Relaxed structures: GeO2

The crystal structure of GeO2 was changed from I-4m2 to P6222, P41212 or P3221. The composition was held, and the atoms and the lattice relaxed within each structure's symmetry.

GeO2 (I-4m2), relaxed in PBE (Quantum ESPRESSO):
{"group": "I-4m2", "cell": {"a": 9.109, "c": 5.121}, "sites": [["Ge", "8h", 0.1752, 0.3248, 0.75], ["O", "8g", 0.193, 0.193, 0], ["O", "8i", 0, 0.3024, 0.605]]}
